Relaxed structures: TiTaSi4

Biaxial strain was applied to TiTaSi4 in the (001) plane. Positive strain is tensile. Indices refer to the conventional cell of the ordered crystal (P21/m). The atoms and the rest of the lattice relaxed, so that the only stress is the imposed one.

TiTaSi4 (P21/m), relaxed in LDA (VASP):
{"group": "P2_1/m", "cell": {"a": 6.992, "b": 3.557, "c": 7.019, "beta": 104.49}, "sites": [["Si", "2e", 0.1188, 0.75, 0.5356], ["Si", "2e", 0.1189, 0.75, 0.0242], ["Si", "2e", 0.4957, 0.75, 0.8768], ["Si", "2e", 0.4976, 0.25, 0.6275], ["Ta", "2e", 0.2098, 0.25, 0.3024], ["Ti", "2e", 0.2107, 0.25, 0.8032]]}

TiTaSi4 (P21/m), -1% biaxial strain in the (001) plane, relaxed in LDA (VASP):
{"group": "P2_1/m", "cell": {"a": 6.922, "b": 3.521, "c": 7.071, "beta": 104.43}, "sites": [["Si", "2e", 0.1205, 0.75, 0.0248], ["Si", "2e", 0.1205, 0.75, 0.5364], ["Si", "2e", 0.4962, 0.25, 0.627], ["Si", "2e", 0.4963, 0.75, 0.8771], ["Ta", "2e", 0.2086, 0.25, 0.3021], ["Ti", "2e", 0.2093, 0.25, 0.8029]]}

TiTaSi4 (P21/m), -0.5% biaxial strain in the (001) plane, relaxed in LDA (VASP):
{"group": "P2_1/m", "cell": {"a": 6.957, "b": 3.539, "c": 7.045, "beta": 104.46}, "sites": [["Si", "2e", 0.1196, 0.75, 0.536], ["Si", "2e", 0.1196, 0.75, 0.0245], ["Si", "2e", 0.496, 0.75, 0.8769], ["Si", "2e", 0.4969, 0.25, 0.6273], ["Ta", "2e", 0.2092, 0.25, 0.3023], ["Ti", "2e", 0.21, 0.25, 0.8031]]}

TiTaSi4 (P21/m), +0.5% biaxial strain in the (001) plane, relaxed in LDA (VASP):
{"group": "P2_1/m", "cell": {"a": 6.995, "b": 3.575, "c": 7.027, "beta": 104.53}, "sites": [["Si", "2e", 0.0239, 0.25, 0.1181], ["Si", "2e", 0.1234, 0.75, 0.5045], ["Si", "2e", 0.3723, 0.25, 0.5018], ["Si", "2e", 0.4649, 0.75, 0.8821], ["Ta", "2e", 0.3024, 0.75, 0.2103], ["Ti", "2e", 0.1968, 0.25, 0.7886]]}

TiTaSi4 (P21/m), +1% biaxial strain in the (001) plane, relaxed in LDA (VASP):
{"group": "P2_1/m", "cell": {"a": 6.972, "b": 3.592, "c": 7.062, "beta": 104.57}, "sites": [["Si", "2e", 0.0235, 0.25, 0.1174], ["Si", "2e", 0.1236, 0.75, 0.5047], ["Si", "2e", 0.3721, 0.25, 0.5012], ["Si", "2e", 0.4653, 0.75, 0.8829], ["Ta", "2e", 0.3024, 0.75, 0.2109], ["Ti", "2e", 0.1969, 0.25, 0.788]]}

TiTaSi4 (P21/m), +1% biaxial strain in the (001) plane, other dimensions held, relaxed in LDA (VASP):
{"group": "P2_1/m", "cell": {"a": 7.023, "b": 3.592, "c": 7.062, "beta": 104.63}, "sites": [["Si", "2e", 0.0238, 0.25, 0.1178], ["Si", "2e", 0.1235, 0.75, 0.5043], ["Si", "2e", 0.3723, 0.25, 0.5016], ["Si", "2e", 0.4653, 0.75, 0.8825], ["Ta", "2e", 0.3025, 0.75, 0.2108], ["Ti", "2e", 0.1969, 0.25, 0.7882]]}
